Relaxed structures from a DFT study of interstitial Au in HfO2 (P21/c)

They can include metastable forms and reference structures, such as a clean host or a free molecule. Learned potentials proposed many of the starting structures, and made any amorphous part.

A periodic cell (AuHf48O96, charge +2, atomic moments summing to 0.9 μB), relaxed in r2SCAN:
145
Lattice="-4.249 10.3634 -5.2171 -4.249 -10.3634 -5.2171 -6.8419 0 10.4537" pbc="T T T"
Hf -7.887 0.203 -8.718
O -8.761 -1.32 -7.65
O -6.859 -4.294 -7.029
O -6.921 0.852 -6.992
Hf -10.344 -0.218 -6.665
Hf -8.033 -2.807 -6.279
Hf -8.044 2.417 -6.276
O -6.323 -1.709 -6.022
O -6.311 3.465 -6.026
O -4.516 -9.099 -5.286
O -4.488 -3.917 -5.34
O -9.593 1.258 -5.32
O -4.492 1.26 -5.345
O -4.5 6.429 -5.329
O -9.132 -1.258 -5.102
O -7.294 -3.452 -4.404
O -7.269 1.753 -4.412
O -7.32 6.895 -4.408
Hf -5.616 -7.528 -4.137
Hf -10.681 -2.416 -4.145
Hf -5.557 -2.381 -4.136
Hf -5.55 2.826 -4.127
Hf -5.632 7.969 -4.119
Hf -8.381 0.218 -3.756
Hf -8.473 -4.966 -3.683
Hf -3.351 -4.955 -3.69
Hf -3.35 0.216 -3.687
Hf -8.476 5.388 -3.678
Hf -3.354 5.403 -3.696
O -6.754 -6.032 -3.412
O -11.804 -0.853 -3.429
O -6.697 -0.852 -3.435
O -6.745 4.318 -3.411
O -9.964 1.32 -2.771
O -5.043 -8.981 -2.658
O -10.046 -3.855 -2.699
O -4.924 -3.849 -2.724
O -4.912 1.343 -2.724
O -4.918 6.53 -2.717
O -4.43 -6.508 -2.505
O -9.433 -1.383 -2.546
O -4.424 -1.338 -2.494
O -9.557 3.833 -2.486
O -4.431 3.86 -2.494
O -12.713 0.974 -1.855
O -7.723 -4.331 -1.792
O -2.614 -4.312 -1.804
O -7.72 0.849 -1.807
O -2.608 0.877 -1.795
O -7.731 6.046 -1.793
Hf -10.838 -0.203 -1.702
Hf -6.003 -5.397 -1.521
Hf -5.993 -0.219 -1.517
Hf -6 4.976 -1.526
Hf -8.861 -2.835 -1.067
Hf -3.803 -2.813 -1.087
Hf -8.843 2.394 -1.085
Hf -3.798 2.379 -1.083
Hf -8.926 7.537 -1.077
O -12.212 -1.815 -0.901
O -7.183 -6.911 -0.8
O -7.163 -1.734 -0.806
O -2.089 -1.73 -0.803
O -7.157 3.469 -0.795
O -2.076 3.471 -0.806
O -7.208 8.611 -0.792
O -10.397 1.27 -0.156
O -10.462 -3.938 -0.087
O -5.367 -3.932 -0.108
O -5.359 1.256 -0.113
O -10.481 6.435 -0.096
O -5.356 6.439 -0.104
Au -12.785 -0.001 0.015
O -9.988 -6.447 0.136
O -4.871 -6.439 0.117
O -9.96 -1.265 0.082
O -4.869 -1.257 0.126
O -9.976 3.934 0.126
O -4.86 3.932 0.121
O -8.152 -8.654 0.817
O -13.253 -3.461 0.798
O -8.15 -3.471 0.819
O -8.137 1.73 0.816
O -3.064 1.734 0.819
O -8.164 6.898 0.822
O -13.355 1.814 0.933
Hf -6.443 -7.556 1.075
Hf -11.491 -2.474 1.101
Hf -6.429 -2.379 1.096
Hf -6.423 2.813 1.101
Hf -11.514 2.856 1.116
Hf -9.308 -4.984 1.54
Hf -9.311 0.22 1.512
Hf -4.235 0.219 1.53
Hf -9.323 5.4 1.536
O -7.616 -6.069 1.825
O -7.619 -0.877 1.809
O -2.508 -0.849 1.82
O -12.716 4.328 1.815
O -7.612 4.312 1.818
O -12.853 -0.973 1.886
O -10.89 -3.862 2.507
O -5.796 -3.86 2.508
O -10.932 1.315 2.467
O -5.803 1.338 2.507
O -10.903 6.525 2.517
O -10.427 -6.501 2.742
O -10.459 -1.343 2.705
O -5.315 -1.343 2.738
O -10.415 3.839 2.733
O -5.303 3.848 2.738
O -10.385 9.049 2.783
O -8.59 -4.318 3.431
O -8.609 0.859 3.414
O -3.531 0.851 3.448
O -8.602 6.035 3.435
Hf -12.009 -5.38 3.71
Hf -6.872 -5.403 3.71
Hf -11.982 -0.206 3.732
Hf -6.877 -0.216 3.701
Hf -11.995 4.963 3.714
Hf -6.875 4.955 3.704
Hf -9.826 -7.889 4.149
Hf -9.755 -2.803 4.15
Hf -9.758 2.37 4.146
Hf -4.67 2.381 4.149
Hf -9.803 7.507 4.134
O -8.048 -1.716 4.429
O -8.043 3.445 4.427
O -8.065 -6.903 4.451
O -6.227 1.246 5.131
O -10.856 -6.426 5.337
O -10.842 -1.246 5.337
O -10.837 3.929 5.346
O -5.735 -1.26 5.359
O -10.921 9.093 5.406
O -9.026 -3.445 6.04
O -9.021 1.715 6.038
Hf -7.311 -2.37 6.321
Hf -7.315 2.803 6.317
Hf -5.087 0.206 6.735
O -8.479 4.317 7.036
O -8.46 -0.86 7.054
O -6.61 1.343 7.762
Hf -7.757 -0.221 8.955

A periodic cell (AuHf24O48, atomic moments summing to 0.8 μB), relaxed in r2SCAN:
73
Lattice="5.9776 -5.1817 -5.2301 5.9776 5.1817 -5.2301 3.3847 0 10.4407" pbc="T T T"
O 8.42 0.85 -7.002
Hf 10.155 -0.223 -6.75
Hf 7.294 -2.858 -6.361
Hf 7.275 2.405 -6.335
O 9.007 -1.773 -6.027
O 10.779 1.231 -5.294
O 11.393 -1.262 -5.162
O 6.158 -1.179 -5.139
O 6.17 3.959 -5.116
O 7.971 1.832 -4.42
Hf 9.946 -2.45 -4.263
Hf 9.736 2.823 -4.109
Hf 6.857 0.329 -3.765
Hf 11.954 0.213 -3.688
O 8.84 -0.555 -3.618
Au 7.567 -2.304 -3.279
O 5.294 1.341 -2.777
O 5.161 -3.918 -2.687
O 10.417 1.368 -2.693
O 10.91 -1.366 -2.529
O 5.751 3.823 -2.518
O 5.588 -1.34 -2.437
O 2.503 0.934 -1.964
O 7.595 0.825 -1.846
O 12.7 0.852 -1.801
O 7.506 -4.474 -1.66
Hf 4.134 -0.203 -1.536
Hf 9.344 -0.199 -1.547
Hf 14.422 -0.208 -1.539
Hf 6.473 2.366 -1.144
Hf 6.355 -2.844 -0.996
O 2.997 -1.684 -0.783
O 8.104 -1.677 -0.762
O 8.19 3.379 -0.818
O 4.939 1.248 -0.179
O 9.96 1.233 -0.123
O 10.458 -1.268 0.088
O 5.309 -1.272 0.154
O 2.321 1.288 0.504
O 7.143 -3.446 0.85
O 7.162 1.715 0.802
O 12.263 1.705 0.805
Hf 8.89 -2.374 1.075
Hf 8.87 2.795 1.087
Hf 6.02 0.179 1.523
Hf 11.089 0.201 1.518
Hf 0.859 0.192 1.573
O 7.722 -0.881 1.815
O 12.785 -0.896 1.809
O 7.707 4.318 1.789
O 2.56 -0.927 1.888
O 9.514 -3.859 2.475
O 4.444 1.298 2.461
O 9.524 1.328 2.477
O 10.026 -1.355 2.705
O 4.918 -1.332 2.737
O 10.01 3.855 2.713
O 6.739 0.855 3.408
Hf 3.327 -0.243 3.714
Hf 8.453 -0.219 3.692
Hf 5.557 -2.805 4.142
Hf 5.563 2.36 4.109
O 7.27 -1.732 4.415
O 7.265 3.466 4.392
O 9.122 -3.888 5.106
O 3.969 1.262 5.081
O 9.094 1.303 5.066
O 4.464 -1.271 5.329
O 6.301 1.707 5.967
Hf 7.989 -2.39 6.319
Hf 7.996 2.819 6.284
Hf 5.11 0.218 6.691
O 6.783 -0.889 7.002

A periodic cell (AuHf24O48, charge +3), relaxed in HSE06:
73
Lattice="5.9776 -5.1817 -5.2301 5.9776 5.1817 -5.2301 3.3847 0 10.4407" pbc="T T T"
O 8.417 0.871 -7.017
Hf 10.089 -0.227 -6.691
O 8.975 -1.758 -6.007
O 10.838 1.246 -5.31
O 6.222 -1.254 -5.165
O 11.331 -1.259 -5.108
O 6.144 3.92 -5.073
O 8.086 1.75 -4.47
O 8.009 -3.501 -4.379
Hf 9.84 -2.351 -4.131
Hf 9.858 2.688 -4.138
Hf 6.972 0.219 -3.785
Hf 12.025 0.184 -3.693
Hf 6.53 -4.992 -3.514
O 8.641 -0.88 -3.458
O 5.386 1.333 -2.801
O 10.43 1.302 -2.727
O 5.16 -3.799 -2.646
O 5.921 -1.388 -2.598
O 10.918 -1.359 -2.509
O 5.697 3.841 -2.443
O 7.55 -4.364 -1.816
O 7.609 0.833 -1.836
O 12.724 0.855 -1.802
Hf 4.55 -0.197 -1.728
O 2.608 0.89 -1.748
Hf 9.338 -0.231 -1.525
Hf 14.42 -0.219 -1.524
Hf 6.472 -2.818 -1.055
Hf 6.501 2.385 -1.09
O 3.072 -1.69 -0.867
O 8.197 3.461 -0.865
O 8.184 -1.76 -0.826
O 4.94 1.255 -0.172
O 9.976 1.254 -0.135
O 5.376 -1.269 0.048
Au 2.553 -0.004 -0.009
O 10.468 -1.261 0.101
O 7.179 -3.46 0.815
O 7.191 1.745 0.795
O 12.258 1.756 0.794
Hf 8.904 -2.381 1.077
Hf 8.911 2.803 1.061
Hf 6.024 0.211 1.491
Hf 11.106 0.224 1.49
O 2.495 -0.898 1.732
O 7.72 -0.864 1.77
O 12.836 -0.836 1.799
O 7.768 4.321 1.8
O 9.607 -3.841 2.525
O 4.399 1.308 2.454
O 9.525 1.352 2.476
O 4.859 -1.347 2.672
O 10.015 -1.309 2.693
O 10.068 3.867 2.741
O 6.698 0.852 3.398
Hf 3.368 -0.18 3.697
Hf 8.419 -0.191 3.66
Hf 5.563 -2.808 4.119
Hf 10.587 -2.695 4.105
Hf 10.604 2.344 4.096
Hf 5.556 2.372 4.135
O 7.289 -1.731 4.38
O 7.276 3.428 4.401
O 3.984 1.236 5.107
O 9.113 1.251 5.076
O 9.091 -3.92 5.151
O 4.505 -1.243 5.32
O 6.269 1.717 6.063
Hf 7.994 -2.371 6.25
Hf 7.967 2.792 6.287
Hf 5.121 0.174 6.729
O 6.918 -0.822 7.01

A periodic cell (AuHf24O48, charge +2, net moment 1 μB), relaxed in HSE06:
73
Lattice="5.9776 -5.1817 -5.2301 5.9776 5.1817 -5.2301 3.3847 0 10.4407" pbc="T T T"
O 8.412 0.834 -7.02
Hf 10.105 -0.228 -6.693
Hf 7.258 2.347 -6.35
O 8.983 -1.753 -6.003
O 10.842 1.239 -5.307
O 6.218 -1.246 -5.167
O 11.324 -1.263 -5.103
O 6.153 3.919 -5.071
O 8.077 1.745 -4.472
O 7.949 -3.4 -4.321
Hf 9.801 -2.355 -4.125
Hf 9.834 2.714 -4.144
Hf 6.955 0.222 -3.782
Hf 12.01 0.189 -3.696
Hf 6.579 -4.988 -3.504
O 8.647 -0.842 -3.455
O 5.381 1.334 -2.803
O 10.427 1.316 -2.728
O 5.175 -3.808 -2.65
O 5.907 -1.38 -2.594
O 10.907 -1.354 -2.509
O 5.701 3.841 -2.441
O 2.625 0.962 -1.865
O 7.553 -4.362 -1.78
O 7.609 0.847 -1.832
O 12.717 0.85 -1.801
Hf 4.502 -0.2 -1.74
Hf 9.333 -0.221 -1.524
Hf 14.424 -0.219 -1.525
Hf 6.455 -2.811 -1.057
Hf 6.489 2.385 -1.083
O 3.134 -1.79 -0.925
O 8.176 -1.754 -0.829
O 8.18 3.462 -0.814
O 4.929 1.256 -0.173
O 9.977 1.256 -0.133
Au 2.551 -0.005 -0.008
O 5.376 -1.261 0.055
O 10.467 -1.263 0.099
O 7.172 -3.451 0.822
O 7.19 1.74 0.802
O 12.267 1.747 0.796
Hf 8.902 -2.381 1.076
Hf 8.91 2.806 1.074
Hf 6.02 0.213 1.491
Hf 11.112 0.214 1.49
O 2.479 -0.969 1.85
O 7.727 -0.858 1.768
O 12.836 -0.853 1.797
O 7.758 4.322 1.804
O 9.584 -3.848 2.519
O 4.396 1.306 2.457
O 9.538 1.347 2.475
O 4.883 -1.341 2.677
O 10.018 -1.323 2.694
O 10.071 3.869 2.739
O 6.708 0.853 3.393
Hf 3.36 -0.208 3.703
Hf 8.434 -0.196 3.662
Hf 5.566 -2.808 4.121
Hf 10.61 -2.721 4.11
Hf 5.557 2.369 4.122
O 7.295 -1.738 4.374
O 7.277 3.435 4.394
O 9.091 -3.927 5.142
O 3.984 1.242 5.107
O 9.12 1.255 5.07
O 4.505 -1.249 5.319
O 6.287 1.713 6.011
Hf 8.011 -2.377 6.253
Hf 7.978 2.79 6.279
Hf 5.13 0.201 6.723
O 6.915 -0.826 6.976

A periodic cell (AuHf24O48, charge +1), relaxed in HSE06:
73
Lattice="5.9776 -5.1817 -5.2301 5.9776 5.1817 -5.2301 3.3847 0 10.4407" pbc="T T T"
O 8.536 0.861 -7.027
Hf 10.308 -0.285 -6.919
Hf 7.33 -2.816 -6.332
Hf 7.304 2.395 -6.314
O 9.128 -1.831 -6.152
O 10.892 1.222 -5.379
O 11.446 -1.312 -5.17
O 6.231 3.953 -5.162
O 6.222 -1.266 -5.093
Au 9.152 0.25 -4.57
O 8.1 -3.492 -4.486
O 7.85 1.977 -4.264
Hf 9.839 -2.464 -4.191
Hf 12.044 0.191 -3.699
Hf 6.673 0.181 -3.602
O 8.404 -1.155 -3.278
O 5.341 -3.86 -2.76
O 5.241 1.337 -2.688
O 10.46 1.402 -2.708
O 5.869 3.808 -2.582
O 5.743 -1.341 -2.457
O 10.885 -1.311 -2.526
O 7.628 -4.294 -1.82
O 2.475 0.815 -1.802
O 7.625 0.817 -1.829
O 12.744 0.849 -1.815
Hf 4.183 -0.226 -1.49
Hf 9.348 -0.249 -1.478
Hf 14.476 -0.208 -1.548
Hf 6.475 -2.806 -1.074
Hf 6.495 2.368 -1.096
O 3.068 -1.76 -0.775
O 8.158 -1.709 -0.751
O 8.218 3.434 -0.847
O 4.912 1.225 -0.1
O 9.994 1.233 -0.108
O 5.367 -1.264 0.147
O 10.487 -1.263 0.108
O 7.199 -3.464 0.804
O 7.227 1.707 0.787
O 12.293 1.72 0.797
Hf 8.925 -2.387 1.102
Hf 8.938 2.792 1.077
Hf 3.8 -2.241 1.16
Hf 0.926 0.237 1.486
Hf 6.061 0.212 1.538
Hf 11.126 0.21 1.522
O 12.879 -0.86 1.722
O 7.757 -0.881 1.821
O 2.683 -0.751 1.801
O 7.766 4.309 1.784
O 9.571 -3.855 2.488
O 4.489 1.349 2.504
O 9.581 1.327 2.508
O 10.071 -1.335 2.724
O 10.066 3.83 2.709
O 4.946 -1.292 2.75
O 6.781 0.867 3.42
Hf 3.373 -0.182 3.724
Hf 8.487 -0.23 3.7
Hf 5.589 -2.805 4.137
Hf 5.603 2.377 4.129
O 7.312 -1.741 4.405
O 7.323 3.441 4.377
O 9.137 -3.913 5.091
O 9.118 1.235 5.116
O 4.025 1.265 5.111
O 4.516 -1.261 5.34
O 6.332 1.728 6.019
Hf 8.025 -2.401 6.291
Hf 8.067 2.793 6.25
Hf 5.169 0.206 6.735
O 6.888 -0.866 7.019

A periodic cell (AuHf24O48, net moment 1 μB), relaxed in HSE06:
73
Lattice="5.9776 -5.1817 -5.2301 5.9776 5.1817 -5.2301 3.3847 0 10.4407" pbc="T T T"
O 8.538 0.911 -7.091
Hf 10.289 -0.251 -6.863
Hf 7.333 -2.83 -6.338
Hf 7.296 2.385 -6.306
O 9.136 -1.882 -6.199
O 11.046 1.251 -5.419
O 11.472 -1.325 -5.171
O 6.22 3.956 -5.162
O 6.214 -1.29 -5.087
Au 9.072 0.288 -4.578
O 8.103 -3.517 -4.515
Hf 9.798 -2.39 -4.197
O 7.806 2.02 -4.237
Hf 12.028 0.201 -3.734
Hf 6.682 0.138 -3.584
O 8.335 -1.294 -3.133
O 5.353 -3.862 -2.779
O 5.24 1.332 -2.686
O 10.475 1.409 -2.719
O 5.86 3.82 -2.567
O 10.901 -1.299 -2.521
O 5.711 -1.345 -2.444
O 7.663 -4.275 -1.845
O 2.465 0.789 -1.808
O 7.627 0.82 -1.83
O 12.749 0.858 -1.832
Hf 14.465 -0.212 -1.558
Hf 9.342 -0.266 -1.504
Hf 4.182 -0.223 -1.477
Hf 6.527 -2.79 -1.091
Hf 6.483 2.369 -1.103
O 8.218 3.442 -0.852
O 3.064 -1.768 -0.775
O 8.155 -1.648 -0.656
O 4.909 1.235 -0.102
O 9.995 1.233 -0.119
O 10.504 -1.266 0.106
O 5.362 -1.251 0.152
O 7.258 -3.481 0.812
O 7.237 1.696 0.776
O 12.298 1.706 0.767
Hf 8.933 -2.372 1.126
Hf 3.802 -2.268 1.142
Hf 8.934 2.791 1.07
Hf 0.925 0.233 1.482
Hf 6.048 0.227 1.533
Hf 11.131 0.217 1.514
O 12.881 -0.856 1.736
O 2.692 -0.761 1.797
O 7.757 4.297 1.781
O 7.741 -0.885 1.852
O 9.582 -3.861 2.489
O 9.565 1.322 2.501
O 4.49 1.371 2.493
O 4.947 -1.289 2.747
O 10.072 -1.328 2.733
O 10.061 3.821 2.711
O 6.778 0.877 3.423
Hf 3.385 -0.182 3.714
Hf 8.48 -0.23 3.707
Hf 5.589 -2.811 4.123
Hf 5.6 2.383 4.127
O 7.303 -1.735 4.408
O 7.323 3.444 4.387
O 9.128 -3.923 5.081
O 9.115 1.224 5.12
O 4.034 1.267 5.106
O 4.517 -1.265 5.337
O 6.334 1.727 6.027
Hf 8.021 -2.411 6.29
Hf 8.065 2.8 6.272
Hf 5.171 0.2 6.728
O 6.88 -0.877 7.018

A periodic cell (AuHf24O48, charge -1), relaxed in HSE06:
73
Lattice="5.9776 -5.1817 -5.2301 5.9776 5.1817 -5.2301 3.3847 0 10.4407" pbc="T T T"
O 8.416 0.841 -7.012
Hf 10.172 -0.217 -6.766
Hf 7.272 2.407 -6.35
Hf 7.322 -2.881 -6.327
O 9 -1.763 -6.017
O 10.785 1.232 -5.308
O 11.385 -1.263 -5.18
O 6.116 -1.13 -5.155
O 6.175 3.98 -5.139
O 7.96 1.834 -4.433
Hf 9.925 -2.488 -4.289
Hf 9.745 2.817 -4.117
Hf 6.851 0.326 -3.766
Hf 11.958 0.211 -3.715
O 8.843 -0.534 -3.617
Au 7.53 -2.285 -3.366
O 5.308 1.372 -2.795
O 5.14 -3.903 -2.684
O 10.433 1.371 -2.706
O 10.91 -1.373 -2.557
O 5.758 3.849 -2.54
O 5.551 -1.278 -2.395
O 2.542 1.06 -2.116
O 7.603 0.841 -1.856
O 12.709 0.859 -1.828
O 7.502 -4.5 -1.641
Hf 9.342 -0.204 -1.578
Hf 14.436 -0.197 -1.562
Hf 4.051 -0.151 -1.492
Hf 6.481 2.392 -1.17
Hf 6.354 -2.833 -1.054
O 2.998 -1.709 -0.796
O 8.107 -1.68 -0.798
O 8.208 3.373 -0.818
O 5 1.262 -0.197
O 9.972 1.229 -0.138
O 10.462 -1.271 0.07
O 5.297 -1.27 0.161
O 2.472 1.036 0.289
O 7.139 -3.436 0.822
O 7.184 1.715 0.791
O 12.279 1.703 0.797
Hf 8.889 -2.375 1.053
Hf 8.882 2.794 1.077
Hf 6.03 0.18 1.5
Hf 11.093 0.196 1.506
Hf 0.943 0.271 1.539
O 7.725 -0.891 1.8
O 12.776 -0.909 1.805
O 7.712 4.32 1.764
O 2.562 -0.963 1.91
O 4.443 1.285 2.44
O 9.513 -3.866 2.453
O 9.534 1.325 2.463
O 10.025 -1.366 2.697
O 4.931 -1.334 2.732
O 10.018 3.863 2.694
O 6.75 0.866 3.373
Hf 3.329 -0.245 3.704
Hf 8.459 -0.216 3.676
Hf 5.572 -2.806 4.136
Hf 5.575 2.366 4.077
O 7.266 -1.722 4.414
O 7.267 3.487 4.368
O 9.096 1.324 5.049
O 9.117 -3.885 5.079
O 3.981 1.272 5.059
O 4.467 -1.271 5.307
O 6.337 1.696 5.891
Hf 8.012 -2.365 6.336
Hf 8.016 2.842 6.261
Hf 5.12 0.24 6.645
O 6.76 -0.897 7.013

A periodic cell (AuHf24O48, charge -2, net moment 1 μB), relaxed in HSE06:
73
Lattice="5.9776 -5.1817 -5.2301 5.9776 5.1817 -5.2301 3.3847 0 10.4407" pbc="T T T"
O 8.389 0.786 -6.984
Hf 10.192 -0.201 -6.754
Hf 7.406 -2.91 -6.264
Hf 7.273 2.375 -6.317
O 9.091 -1.757 -5.978
O 10.791 1.255 -5.283
O 11.482 -1.166 -5.204
O 6.149 -1.175 -5.138
O 6.105 3.869 -5.121
O 7.955 1.802 -4.376
Hf 10.087 -2.309 -4.195
Hf 4.646 -2.346 -4.063
Hf 9.747 2.797 -4.118
Hf 6.845 0.236 -3.7
Hf 12.024 0.301 -3.715
Au 7.636 -2.585 -3.474
O 8.796 -0.605 -3.518
O 5.359 1.376 -2.775
O 5.097 -3.871 -2.663
O 10.44 1.384 -2.69
O 10.979 -1.291 -2.548
O 5.749 3.841 -2.542
O 5.54 -1.194 -2.387
O 2.737 1.389 -2.333
O 7.609 0.826 -1.792
O 12.741 0.924 -1.824
O 7.455 -4.505 -1.624
Hf 9.353 -0.188 -1.542
Hf 14.454 -0.188 -1.522
Hf 3.87 -0.09 -1.464
Hf 6.466 2.372 -1.169
Hf 6.327 -2.755 -1.104
O 3.07 -1.861 -0.826
O 8.149 -1.705 -0.842
O 8.215 3.359 -0.845
O 2.106 0.486 -0.253
O 4.906 1.308 -0.16
O 9.971 1.253 -0.115
O 10.475 -1.259 0.074
O 5.292 -1.247 0.179
O 7.16 -3.377 0.814
O 12.257 1.736 0.829
O 7.15 1.751 0.784
Hf 8.906 -2.359 1.057
Hf 8.879 2.809 1.088
Hf 0.881 0.136 1.483
Hf 6.012 0.191 1.498
Hf 11.101 0.201 1.526
O 7.727 -0.871 1.775
O 12.78 -0.912 1.799
O 7.742 4.357 1.766
O 2.596 -0.901 1.87
O 4.459 1.349 2.45
O 9.55 -3.878 2.481
O 9.531 1.339 2.472
O 10.012 -1.365 2.697
O 10.025 3.859 2.735
O 4.924 -1.302 2.754
O 6.787 0.894 3.314
Hf 3.276 -0.213 3.706
Hf 8.473 -0.231 3.682
Hf 5.592 2.36 4.051
Hf 5.569 -2.772 4.165
O 7.242 3.509 4.371
O 7.237 -1.658 4.463
O 9.009 -3.891 5.122
O 3.973 1.293 5.064
O 9.097 1.263 5.071
O 4.439 -1.238 5.329
O 6.38 1.586 5.742
Hf 7.961 2.77 6.29
Hf 5.108 0.282 6.66
O 6.697 -0.889 7.089

A periodic cell (AuHf24O48, charge -3), relaxed in HSE06:
73
Lattice="5.9776 -5.1817 -5.2301 5.9776 5.1817 -5.2301 3.3847 0 10.4407" pbc="T T T"
O 8.367 0.766 -6.967
Hf 10.201 -0.196 -6.735
Hf 7.266 2.363 -6.3
Hf 7.436 -2.896 -6.244
O 9.123 -1.765 -5.999
O 10.786 1.258 -5.269
O 6.171 -1.173 -5.167
O 11.499 -1.155 -5.21
O 6.101 3.855 -5.116
O 7.948 1.786 -4.362
Hf 10.101 -2.33 -4.186
Hf 9.738 2.788 -4.113
Hf 4.694 -2.342 -4.036
Hf 6.847 0.191 -3.668
Hf 12.027 0.308 -3.722
Au 7.655 -2.585 -3.483
O 8.809 -0.599 -3.516
O 5.371 1.394 -2.771
O 10.446 1.384 -2.68
O 5.023 -3.864 -2.631
O 10.988 -1.292 -2.543
O 5.755 3.855 -2.539
O 2.75 1.421 -2.351
O 5.469 -1.133 -2.335
O 7.612 0.82 -1.773
O 12.75 0.928 -1.826
O 7.446 -4.486 -1.648
Hf 9.358 -0.192 -1.542
Hf 14.47 -0.185 -1.517
Hf 3.827 -0.086 -1.457
Hf 6.462 2.377 -1.174
Hf 6.3 -2.727 -1.14
O 8.215 3.364 -0.858
O 3.067 -1.882 -0.819
O 8.154 -1.705 -0.845
O 2.025 0.431 -0.34
O 4.902 1.295 -0.161
O 9.975 1.255 -0.114
O 10.48 -1.257 0.074
O 5.287 -1.254 0.201
O 7.165 -3.383 0.8
O 12.261 1.738 0.835
O 7.151 1.751 0.78
Hf 8.904 -2.366 1.048
Hf 8.882 2.813 1.084
Hf 0.869 0.171 1.478
Hf 6.02 0.18 1.495
Hf 11.113 0.204 1.529
O 2.6 -0.887 1.848
O 7.732 -0.877 1.772
O 12.785 -0.91 1.795
O 7.743 4.354 1.764
O 9.544 -3.888 2.469
O 4.491 1.34 2.453
O 9.529 1.336 2.467
O 10.016 -1.376 2.688
O 10.018 3.843 2.732
O 4.925 -1.303 2.766
O 6.801 0.894 3.31
Hf 3.264 -0.198 3.683
Hf 8.486 -0.237 3.68
Hf 5.606 2.361 4.046
Hf 5.584 -2.769 4.178
O 7.247 3.511 4.368
O 7.247 -1.652 4.47
O 8.988 -3.894 5.132
O 3.977 1.298 5.052
O 9.087 1.254 5.074
O 4.434 -1.231 5.328
O 6.382 1.583 5.735
Hf 7.968 2.77 6.3
Hf 5.108 0.285 6.659
O 6.677 -0.888 7.091

A periodic cell (AuHf24O48, charge -3, net moment 2 μB), relaxed in HSE06:
73
Lattice="5.9776 -5.1817 -5.2301 5.9776 5.1817 -5.2301 3.3847 0 10.4407" pbc="T T T"
O 8.404 0.755 -7.06
Hf 10.16 -0.197 -6.717
Hf 7.338 2.353 -6.364
Hf 7.314 -2.847 -6.27
O 9.025 -1.745 -6.044
O 10.857 1.268 -5.325
O 6.187 -1.229 -5.189
O 11.33 -1.189 -5.1
O 6.165 3.835 -5.107
O 8.093 1.618 -4.581
O 7.823 -3.087 -4.258
Hf 9.792 -2.302 -4.16
Hf 9.707 2.84 -4.191
Hf 6.893 0.2 -3.791
Hf 11.992 0.246 -3.698
O 8.694 -0.756 -3.471
O 5.388 1.319 -2.857
O 8.167 3.458 -2.834
O 5.184 -3.818 -2.683
O 10.451 1.372 -2.735
O 5.861 -1.346 -2.595
O 10.931 -1.269 -2.494
O 5.631 3.839 -2.465
O 2.6 0.992 -1.973
O 7.649 0.839 -1.857
O 7.531 -4.376 -1.805
O 12.744 0.9 -1.798
Hf 4.302 -0.177 -1.603
Hf 9.353 -0.207 -1.547
Hf 14.444 -0.219 -1.502
Hf 6.685 2.485 -1.205
Hf 6.42 -2.793 -1.125
O 3.184 -1.94 -1.056
O 8.22 -1.779 -0.885
O 8.106 3.728 -0.485
O 5.134 1.404 -0.307
O 9.981 1.261 -0.147
O 5.534 -1.296 0.016
O 10.473 -1.268 0.094
Au 3.073 0.178 0.715
O 7.214 -3.484 0.778
O 7.292 1.709 0.757
O 12.278 1.732 0.805
Hf 8.904 -2.398 1.053
Hf 8.917 2.849 1.139
Hf 5.961 0.249 1.414
Hf 11.122 0.196 1.484
Hf 0.726 0.126 1.608
O 7.729 -0.879 1.737
O 12.813 -0.883 1.763
O 7.692 4.281 1.932
O 9.543 -3.88 2.496
O 9.576 1.328 2.471
O 4.526 1.488 2.528
O 10.029 -1.385 2.692
O 4.948 -1.31 2.703
O 10.063 3.874 2.733
O 6.773 0.885 3.347
Hf 3.281 -0.25 3.572
Hf 8.454 -0.225 3.629
Hf 5.559 -2.778 4.118
Hf 5.577 2.37 4.108
O 7.292 -1.727 4.379
O 7.265 3.475 4.42
O 9.107 1.243 5.03
O 9.047 -3.932 5.134
O 4.002 1.227 5.092
O 4.542 -1.299 5.339
O 6.322 1.685 5.943
Hf 8.04 -2.367 6.287
Hf 8.008 2.771 6.287
Hf 5.142 0.219 6.705
O 6.886 -0.836 6.949

A periodic cell (AuHf24O48, charge +3), relaxed in DD-RSH-CAM:
73
Lattice="5.9776 -5.1817 -5.2301 5.9776 5.1817 -5.2301 3.3847 0 10.4407" pbc="T T T"
O 8.425 0.877 -7.03
Hf 10.09 -0.223 -6.693
O 8.968 -1.745 -5.994
O 10.847 1.248 -5.313
O 6.213 -1.255 -5.162
O 11.32 -1.26 -5.106
O 6.138 3.919 -5.069
O 8.091 1.737 -4.482
O 8.015 -3.503 -4.392
Hf 9.837 -2.349 -4.127
Hf 9.858 2.679 -4.138
Hf 6.968 0.217 -3.78
Hf 12.026 0.182 -3.693
Hf 6.538 -4.993 -3.519
O 8.634 -0.884 -3.444
O 5.387 1.33 -2.801
O 5.174 -3.806 -2.651
O 10.441 1.3 -2.729
O 5.909 -1.384 -2.593
O 10.907 -1.355 -2.505
O 5.695 3.846 -2.444
O 7.557 -4.355 -1.831
O 7.617 0.845 -1.849
O 12.735 0.865 -1.817
Hf 4.545 -0.195 -1.728
O 2.604 0.889 -1.745
Hf 9.335 -0.227 -1.521
Hf 14.42 -0.22 -1.523
Hf 6.474 -2.816 -1.055
Hf 6.499 2.386 -1.091
O 3.068 -1.685 -0.854
O 8.188 3.471 -0.852
O 8.176 -1.748 -0.812
O 4.944 1.255 -0.175
O 9.986 1.257 -0.138
O 5.366 -1.275 0.049
Au 2.55 -0.004 -0.006
O 10.459 -1.264 0.104
O 7.188 -3.472 0.8
O 7.198 1.736 0.779
O 12.268 1.743 0.78
Hf 8.902 -2.38 1.076
Hf 8.909 2.799 1.063
Hf 6.024 0.213 1.488
Hf 11.11 0.22 1.488
O 2.5 -0.897 1.731
O 7.709 -0.873 1.784
O 12.831 -0.85 1.814
O 7.761 4.31 1.813
O 9.621 -3.843 2.522
O 4.406 1.307 2.452
O 9.537 1.348 2.471
O 4.845 -1.346 2.675
O 10.004 -1.307 2.694
O 10.061 3.868 2.744
O 6.706 0.864 3.383
Hf 3.366 -0.175 3.702
Hf 8.418 -0.189 3.659
Hf 5.565 -2.809 4.121
Hf 10.586 -2.686 4.104
Hf 10.607 2.342 4.093
Hf 5.559 2.376 4.133
O 7.279 -1.717 4.396
O 7.269 3.438 4.417
O 9.1 -3.914 5.148
O 3.994 1.241 5.103
O 9.125 1.253 5.071
O 4.495 -1.248 5.323
O 6.277 1.705 6.05
Hf 7.993 -2.372 6.252
Hf 7.967 2.787 6.287
Hf 5.123 0.168 6.724
O 6.91 -0.833 7.025
